Relaxed structures: In3Ga5Te4Se4

One point defect at a time was put into In3Ga5Te4Se4: In-on-Ga antisite (next to 1 Ga and 3 Se); Se-on-Te antisite (site 4 of 4). The perfect cell has 32 atoms. Its lattice was held, and the atoms relaxed.

In3Ga5Te4Se4 (Pm), relaxed in r2SCAN+D4:
{"group": "Pm", "cell": {"a": 6.972, "b": 4.017, "c": 17.036, "beta": 90.33}, "sites": [["Ga", "1a", 0.3423, 0, 0.6823], ["Ga", "1a", 0.3514, 0, 0.8277], ["Ga", "1a", 0.6646, 0, 0.3214], ["Ga", "1b", 0.156, 0.5, 0.1682], ["Ga", "1b", 0.1601, 0.5, 0.312], ["In", "1a", 0.6659, 0, 0.1691], ["In", "1b", 0.825, 0.5, 0.8362], ["In", "1b", 0.8367, 0.5, 0.6757], ["Se", "1a", 0.3121, 0, 0.1061], ["Se", "1a", 0.6511, 0, 0.9061], ["Se", "1b", 0.1878, 0.5, 0.6187], ["Se", "1b", 0.8438, 0.5, 0.0974], ["Te", "1a", 0.3246, 0, 0.389], ["Te", "1a", 0.6504, 0, 0.5902], ["Te", "1b", 0.1917, 0.5, 0.9057], ["Te", "1b", 0.8365, 0.5, 0.3943]]}

A neutral In-on-Ga antisite (next to 1 Ga and 3 Se) in In3Ga5Te4Se4 (Pm), 32-atom cell, relaxed in r2SCAN+D3(BJ):
32
Lattice="0 -8.0262 0 -6.9624 -4.0131 0.0175 0.0432 4.0131 -16.9521" pbc="T T T"
Se -1.158 -2.007 -15.412
Se -1.043 2.007 -15.266
Se -4.689 -3.916 -15.238
Se -4.689 -0.097 -15.238
In -5.831 -6.02 -14.08
In -2.293 -3.985 -14.083
Ga -5.797 -2.007 -14.098
In -2.293 -0.028 -14.083
Ga -5.796 -2.007 -11.644
Ga -5.808 -6.02 -11.489
Ga -2.305 -3.998 -11.482
Ga -2.305 -0.015 -11.482
Te -4.657 -8.058 -10.269
Te -1.105 -6.02 -10.274
Te -4.657 -3.981 -10.269
Te -1.135 -2.007 -10.186
Te -2.416 -4.02 -6.953
Te -2.416 0.007 -6.953
Se -5.642 -6.02 -6.472
Se -5.642 -2.007 -6.473
In -1.12 -6.02 -5.494
In -1.127 -2.007 -5.512
Ga -4.572 -8.027 -5.389
Ga -4.572 -4.012 -5.389
Ga -4.521 -8.027 -2.917
Ga -4.521 -4.013 -2.917
In -1.221 -6.02 -2.766
In -1.226 -2.007 -2.785
Te -5.632 -10.033 -1.578
Se -2.439 -8.031 -1.585
Te -5.641 -6.02 -1.592
Se -2.439 -4.009 -1.585

A neutral In-on-Ga antisite (next to 1 Ga and 3 Se) in In3Ga5Te4Se4 (Pm), 32-atom cell, relaxed in rVV10:
32
Lattice="0 -8.2122 0 -7.1209 -4.1061 0.0279 0.0696 4.1061 -16.8558" pbc="T T T"
Se -1.168 -2.053 -15.373
Se -4.783 -4.009 -15.199
Se -4.783 -0.097 -15.199
Se -1.052 2.053 -15.244
In -5.942 -6.159 -14.014
In -2.33 -4.084 -14.032
Ga -5.914 -2.053 -14.033
In -2.33 -0.022 -14.032
Ga -5.911 -2.053 -11.53
Ga -5.916 -6.159 -11.373
Ga -2.343 -4.095 -11.377
Ga -2.343 -0.011 -11.377
Te -4.745 -8.246 -10.129
Te -1.11 -6.159 -10.142
Te -4.745 -4.072 -10.129
Te -1.14 -2.053 -10.064
Te -2.456 -4.116 -6.955
Te -2.456 0.01 -6.955
Se -5.763 -6.159 -6.523
Se -5.764 -2.053 -6.523
In -1.116 -6.159 -5.491
In -1.125 -2.053 -5.514
Ga -4.683 -8.213 -5.395
Ga -4.683 -4.105 -5.395
Ga -4.635 -8.212 -2.872
Ga -4.635 -4.106 -2.872
In -1.23 -6.159 -2.711
In -1.236 -2.053 -2.738
Te -5.746 -10.265 -1.492
Se -2.49 -8.218 -1.527
Te -5.759 -6.159 -1.51
Se -2.49 -4.1 -1.527

A neutral In-on-Ga antisite (next to 1 Ga and 3 Se) in In3Ga5Te4Se4 (Pm), 32-atom cell, relaxed in r2SCAN+D4:
32
Lattice="0 -8.0333 0 -6.9723 -4.0167 0.0203 0.0497 4.0167 -17.036" pbc="T T T"
Se -1.155 -2.008 -15.476
Se -4.692 -3.92 -15.299
Se -4.692 -0.097 -15.299
Se -1.04 2.008 -15.328
Ga -5.801 -2.008 -14.16
In -5.836 -6.025 -14.143
In -2.291 -3.988 -14.147
In -2.291 -0.028 -14.147
Ga -5.799 -2.008 -11.704
Ga -5.812 -6.025 -11.549
Ga -2.303 -4.001 -11.544
Ga -2.303 -0.016 -11.544
Te -4.657 -8.065 -10.331
Te -1.102 -6.025 -10.337
Te -4.657 -3.985 -10.331
Te -1.132 -2.008 -10.247
Te -2.42 -4.023 -6.975
Te -2.42 0.007 -6.975
Se -5.649 -6.025 -6.488
Se -5.65 -2.008 -6.489
In -1.122 -6.025 -5.518
In -1.128 -2.008 -5.534
Ga -4.577 -8.035 -5.407
Ga -4.577 -4.015 -5.407
Ga -4.524 -8.034 -2.933
Ga -4.524 -4.016 -2.933
In -1.221 -6.025 -2.787
In -1.225 -2.008 -2.805
Te -5.638 -10.042 -1.596
Se -2.439 -8.037 -1.605
Te -5.647 -6.025 -1.609
Se -2.439 -4.013 -1.605

A neutral Se-on-Te antisite (site 4 of 4) in In3Ga5Te4Se4 (Pm), 32-atom cell, relaxed in r2SCAN+D3(BJ):
32
Lattice="0 -8.0262 0 -6.9624 -4.0131 0.0175 0.0432 4.0131 -16.9521" pbc="T T T"
Se -1.041 -2.007 -15.318
Se -1.035 2.007 -15.336
Se -4.743 -4.008 -15.177
Se -4.743 -0.005 -15.177
Ga -5.827 -6.02 -14.11
In -2.284 -4.019 -14.104
Ga -5.831 -2.007 -14.108
In -2.284 0.006 -14.104
Ga -5.807 -6.02 -11.661
Ga -5.813 -2.007 -11.658
Ga -2.3 -4.017 -11.509
Ga -2.3 0.004 -11.509
Te -4.67 -8.026 -10.346
Te -1.107 -6.02 -10.262
Te -4.67 -4.013 -10.346
Te -1.107 -2.007 -10.276
Te -2.419 -4.005 -6.916
Te -2.419 -0.008 -6.916
Se -5.644 -6.02 -6.46
Se -5.64 -2.007 -6.42
In -1.131 -6.02 -5.473
In -1.113 -2.007 -5.461
Ga -4.578 -8.012 -5.351
Ga -4.578 -4.027 -5.351
Ga -4.544 -7.977 -2.872
Ga -4.544 -4.062 -2.872
In -1.228 -6.02 -2.742
In -1.162 -2.007 -2.717
Se -5.616 -6.02 -1.748
Te -5.641 -10.033 -1.555
Se -2.442 -8.023 -1.549
Se -2.442 -4.016 -1.549

A neutral Se-on-Te antisite (site 4 of 4) in In3Ga5Te4Se4 (Pm), 32-atom cell, relaxed in rVV10:
32
Lattice="0 -8.2122 0 -7.1209 -4.1061 0.0279 0.0696 4.1061 -16.8558" pbc="T T T"
Se -1.052 -2.053 -15.282
Se -1.045 2.053 -15.306
Se -4.838 -4.1 -15.149
Se -4.838 -0.006 -15.149
In -2.327 -4.113 -14.055
In -2.327 0.007 -14.055
Ga -5.938 -6.159 -14.046
Ga -5.942 -2.053 -14.048
Ga -5.915 -6.159 -11.545
Ga -5.922 -2.053 -11.545
Ga -2.34 -4.111 -11.403
Ga -2.34 0.005 -11.403
Te -4.759 -8.213 -10.203
Te -4.759 -4.105 -10.203
Te -1.112 -2.053 -10.151
Te -1.111 -6.159 -10.136
Te -2.461 -4.098 -6.925
Te -2.461 -0.008 -6.925
Se -5.77 -6.159 -6.508
Se -5.762 -2.053 -6.466
In -1.132 -6.159 -5.475
In -1.115 -2.053 -5.459
Ga -4.688 -8.196 -5.357
Ga -4.688 -4.122 -5.357
Ga -4.654 -8.161 -2.824
Ga -4.654 -4.158 -2.824
In -1.234 -6.159 -2.692
In -1.169 -2.053 -2.661
Se -5.732 -6.159 -1.652
Te -5.754 -10.265 -1.471
Se -2.49 -8.207 -1.487
Se -2.49 -4.112 -1.487

A neutral Se-on-Te antisite (site 4 of 4) in In3Ga5Te4Se4 (Pm), 32-atom cell, relaxed in r2SCAN+D4:
32
Lattice="0 -8.0333 0 -6.9723 -4.0167 0.0203 0.0497 4.0167 -17.036" pbc="T T T"
Se -1.037 -2.008 -15.383
Se -1.031 2.008 -15.399
Se -4.745 -4.012 -15.238
Se -4.745 -0.004 -15.238
Ga -5.831 -6.025 -14.173
In -2.282 -4.022 -14.169
Ga -5.834 -2.008 -14.171
In -2.282 0.005 -14.169
Ga -5.811 -6.025 -11.722
Ga -5.816 -2.008 -11.719
Ga -2.297 -4.021 -11.572
Ga -2.297 0.004 -11.572
Te -4.67 -8.033 -10.409
Te -4.67 -4.016 -10.409
Te -1.103 -6.025 -10.326
Te -1.103 -2.008 -10.338
Te -2.424 -4.009 -6.936
Te -2.424 -0.007 -6.936
Se -5.651 -6.025 -6.475
Se -5.648 -2.008 -6.435
In -1.132 -6.025 -5.493
In -1.115 -2.008 -5.483
Ga -4.583 -8.02 -5.369
Ga -4.583 -4.03 -5.369
Ga -4.548 -7.985 -2.887
Ga -4.548 -4.065 -2.887
In -1.228 -6.025 -2.761
In -1.163 -2.008 -2.738
Se -5.623 -6.025 -1.768
Te -5.649 -10.042 -1.571
Se -2.443 -8.031 -1.568
Se -2.443 -4.019 -1.568
